Magnetic moments of EuCo4Ni5In2 (P4/mbm)

The starting structure is that of PrNi9In2 (P4/mbm), with Pr replaced by Eu, and the Ni on one of its sites replaced by Co.

Method
VASP relaxed the atoms and the lattice in PBE+U, with PBE PAW potentials (Co, Ni_pv, In_d, Eu), a 520 eV cutoff, Gaussian smearing of 0.1 eV, U = 6 eV on Eu f and 3×3×6 k-points along the computed cell's own vectors. The spins are collinear and spin–orbit coupling is left out, so no moment has an orbital part. An atom's moment is the part within a sphere round it, so the atoms' moments needn't add up to the cell's. In a test, such moments on V to Ni lay typically 0.2 to 0.4 μB from measured ordered moments. In a test, a search of spin orders like the one below ended with antiparallel spins for three in four known antiferromagnets, and with parallel ones for seven in eight ferromagnets.

Computing times, on virtual CPUs of a shared Intel Xeon server
Method | k-points | Work | Runs | Total CPU time
PBE+U (VASP) | 3×3×6 | 1 cell of 24 atoms, relaxed | 3 | 24 h
A total includes any relaxation, mostly from another method's geometry, and further runs for band edges, spin states, other properties or references, whose cells and meshes can differ.

The PBE+U formation energy is against the pure elements, each relaxed by the same method, and has no fitted corrections. In a test on known compounds, such values lay typically 0.05 eV per atom from measured enthalpies, and over 0.18 in one case of ten. It doesn't show whether the crystal is stable against other compounds.

Structure
The crystal is tetragonal (P4/mbm). Its 24-atom cell in POSCAR format:
EuCo4Ni5In2
1.0
8.3685 0 0
0 8.3685 0
0 0 4.8008
Co Ni In Eu
8 10 4 2
Direct
0.3244 0.8244 0.7525
0.6756 0.1756 0.7525
0.1756 0.3244 0.7525
0.8244 0.6756 0.7525
0.6756 0.1756 0.2475
0.3244 0.8244 0.2475
0.8244 0.6756 0.2475
0.1756 0.3244 0.2475
0 0.5 0.5
0.5 0 0.5
0.5661 0.7091 0.5
0.4339 0.2909 0.5
0.9339 0.2091 0.5
0.0661 0.7909 0.5
0.7091 0.4339 0.5
0.2909 0.5661 0.5
0.2091 0.0661 0.5
0.7909 0.9339 0.5
0.1246 0.6246 0
0.8754 0.3754 0
0.3754 0.1246 0
0.6246 0.8754 0
0.5 0.5 0
0 0 0

Spin moments in μB, in the same order of atoms:
PBE+U: 1.42 1.42 1.42 1.42 1.42 1.42 1.42 1.42 0.42 0.42 0.56 0.56 0.56 0.56 0.56 0.56 0.56 0.56 −0.05 −0.05 −0.05 −0.05 −6.71 −6.71

Results
Net spin moment of the 24-atom cell: PBE+U gives 1.45 μB
Formation energy: PBE+U gives −0.047 eV/atom
Volume: PBE+U gives 14.01 Å³ per atom

In PBE+U the state given has antiparallel spins that don't cancel, and no gap or one of under 0.1 eV. Its spins started with sizes of 2.5 μB on Co, 1.5 μB on Ni and 7 μB on Eu. The crystal was first relaxed from a start with the spin of Eu opposed to those of the 3d metals, and one other pattern of signs was then tried at that geometry. The first state is the one given. The other had parallel spins, with a net moment of 29.19 μB for this cell, and lay 10 meV per atom of Co, Eu or Ni above it. So small a difference leaves the true order open. The relaxation kept the symmetry of the atoms and their starting spins. Any distortions of under 0.02 Å were then averaged out.